Relaxed structures: KLi2BN2

In KLi2BN2, every Li atom was replaced by Na, Cu or Ag. Each began in the structure of KLi2BN2, and the atoms and the lattice relaxed within its symmetry.

KNa2BN2 (I4/mmm), relaxed in LDA (VASP):
{"group": "I4/mmm", "cell": {"a": 4.102, "c": 10.226}, "sites": [["B", "2a", 0, 0, 0], ["K", "2b", 0, 0, 0.5], ["N", "4e", 0, 0, 0.1311], ["Na", "4d", 0, 0.5, 0.25]]}
